Magnetic moments of V2SbO5 (I41/amd)

The starting structure is that of Fe2PO5 (I41/amd), with Fe replaced by V, and P replaced by Sb.

Method
VASP relaxed the atoms and the lattice in PBE+U, with PBE PAW potentials (O, V_pv, Sb), a 520 eV cutoff, Gaussian smearing of 0.05 eV, U = 3.25 eV on V d and 4×4×4 k-points along the computed cell's own vectors. r2SCAN was run once at that geometry, with no U, from the same starting spins. The spins are collinear and spin–orbit coupling is left out, so no moment has an orbital part. An atom's moment is the part within a sphere round it, so the atoms' moments needn't add up to the cell's. In a test, such moments on V to Ni lay typically 0.2 to 0.4 μB from measured ordered moments. In a test, a search of spin orders like the one below ended with antiparallel spins for three in four known antiferromagnets, and with parallel ones for seven in eight ferromagnets.

Computing times, on virtual CPUs of a shared Intel Xeon server
Method | k-points | Work | Runs | Total CPU time
PBE+U (VASP) | 4×4×4 | 1 cell of 16 atoms, relaxed | 7 | 3.1 h
r2SCAN (VASP) | 4×4×4 | 1 cell of 16 atoms, fixed geometry | 1 | 58 min
A total includes any relaxation, mostly from another method's geometry, and further runs for band edges, spin states, other properties or references, whose cells and meshes can differ.

A machine-learned potential finds that the relaxed structure, once disturbed, distorts and gains about 59 meV per atom or more. In a metal, r2SCAN tends to overstate moments. The PBE+U formation energy is against the pure elements, each relaxed by the same method but with no U on V. It includes the fitted corrections of Wang et al. (2021) that the Materials Project uses: −0.687 eV for each O and −1.700 eV for each V. In a test on known compounds, such values lay typically 0.05 eV per atom from measured enthalpies, and over 0.18 in one case of ten. It doesn't show whether the crystal is stable against other compounds.

Results
Property | Method and value
Net spin moment of the 16-atom cell | PBE+U gives 6.62 μB, r2SCAN gives 8.60 μB
Formation energy | PBE+U gives −2.012 eV/atom
Volume | PBE+U gives 14.31 Å³ per atom

In PBE+U the state given has parallel spins, and no gap or one of under 0.1 eV. Its spins started with sizes of 3 μB on V. The crystal was first relaxed from a start with parallel spins, and two other patterns of signs were then tried at that geometry. The first state is the one given. The nearest other had antiparallel spins that cancel, and lay within 1 meV per atom of V of it, above or below. So small a difference leaves the true order open. The relaxation kept the symmetry of the atoms and their starting spins. Any distortions of under 0.02 Å were then averaged out. r2SCAN reached another spin state than PBE+U did.

Structure
The crystal is tetragonal (I41/amd). Its 16-atom cell in extended XYZ format, in Å:
16
Lattice="0 -5.9407 0 -5.9407 0 0 2.9703 -2.9703 -6.4875" pbc="T T T"
O 0 -2.97 -3.244
O -2.97 -2.97 0
O 0 -1.733 -0.97
O 1.238 -2.97 -5.518
O -1.238 -2.97 -5.518
O -2.97 -4.208 -2.274
O 0 -4.208 -0.97
O 1.238 -5.941 -4.213
O -1.238 -5.941 -4.213
O -2.97 -1.733 -2.274
V 0 -4.455 -4.866
V -1.485 -2.97 -1.622
V -4.455 -2.97 -1.622
V 0 -7.426 -4.866
Sb 0 0 0
Sb -2.97 -5.941 -3.244

Spin moments in μB, in the same order of atoms:
PBE+U: −0.05 −0.05 −0.10 −0.10 −0.10 −0.10 −0.10 −0.10 −0.10 −0.10 1.85 1.85 1.85 1.85 −0.10 −0.10
r2SCAN: −0.06 −0.06 0.00 0.00 0.00 0.00 0.00 0.00 0.00 0.00 1.95 1.95 1.95 1.95 0.07 0.07